Relaxed structures: Zn5S2Se2Te

In Zn5S2Se2Te, one Se atom in 6 (site 2 of 2) was replaced by P or Sb. All runs used one cell of 30 atoms, in which the atoms and the lattice relaxed.

P substituting for Se (site 2 of 2) in Zn5S2Se2Te (Imm2), 1 in 6, relaxed in PBEsol:
30
Lattice="3.9157 3.953 0 3.9141 -7.9045 0 1.9578 1.9765 -14.1289" pbc="T T T"
Se 3.904 -1.969 -12.874
Se 7.841 -1.982 -12.874
P 3.915 1.977 -12.878
Zn 3.906 0.108 -11.578
Zn 3.924 3.846 -11.578
Zn 7.83 0.001 -11.493
Se 5.887 -3.943 -10.04
Se 5.858 -0.008 -10.04
Se 5.873 3.953 -10.047
Zn 5.869 -5.93 -8.67
Zn 5.876 1.979 -8.67
Zn 5.872 -1.975 -8.647
Te 3.908 -1.976 -6.941
Te 7.837 -1.975 -6.941
Te 3.915 1.977 -6.948
Zn 3.915 -3.952 -5.253
Zn 3.913 0.004 -5.255
Zn 3.918 3.949 -5.255
S 5.874 -3.951 -3.998
S 1.958 0 -3.993
S 5.871 0 -3.998
Zn 1.953 -1.98 -2.685
Zn 5.872 -1.975 -2.695
Zn 1.962 1.98 -2.685
S 3.91 -5.932 -1.439
S 3.919 -1.972 -1.439
S 3.915 1.977 -1.437
Zn 3.915 -3.952 -0.174
Zn 0.11 -0.006 -0.107
Zn 3.805 0.006 -0.107

Sb substituting for Se (site 2 of 2) in Zn5S2Se2Te (Imm2), 1 in 6, relaxed in PBEsol:
30
Lattice="3.9637 3.9733 0 3.9691 -7.952 0 1.9818 1.9866 -14.2127" pbc="T T T"
Se 3.97 -2.004 -12.959
Se 7.928 -1.977 -12.959
Sb 3.965 1.986 -12.927
Zn 7.931 -0.004 -11.536
Zn 7.928 -3.913 -11.441
Zn 3.97 -0.068 -11.441
Se 5.919 -3.94 -10.035
Se 5.98 -0.041 -10.035
Se 5.946 3.972 -10
Zn 5.961 -5.938 -8.638
Zn 5.949 -1.99 -8.585
Zn 5.937 1.958 -8.638
Te 3.949 -1.986 -6.965
Te 7.95 -1.995 -6.965
Te 3.965 1.986 -6.975
Zn 3.967 -3.977 -5.31
Zn 3.959 0.006 -5.31
Zn 3.97 3.965 -5.31
S 5.955 -3.984 -4.058
S 5.943 0.004 -4.058
S 1.983 -0.001 -4.047
Zn 5.937 -5.971 -2.77
Zn 1.998 -1.983 -2.77
Zn 5.949 -1.99 -2.799
S 3.943 -5.933 -1.52
S 3.991 -2.021 -1.52
S 3.965 1.986 -1.549
Zn 7.901 -3.97 -0.28
Zn 3.997 -0.011 -0.28
Zn 3.967 -3.977 -0.188
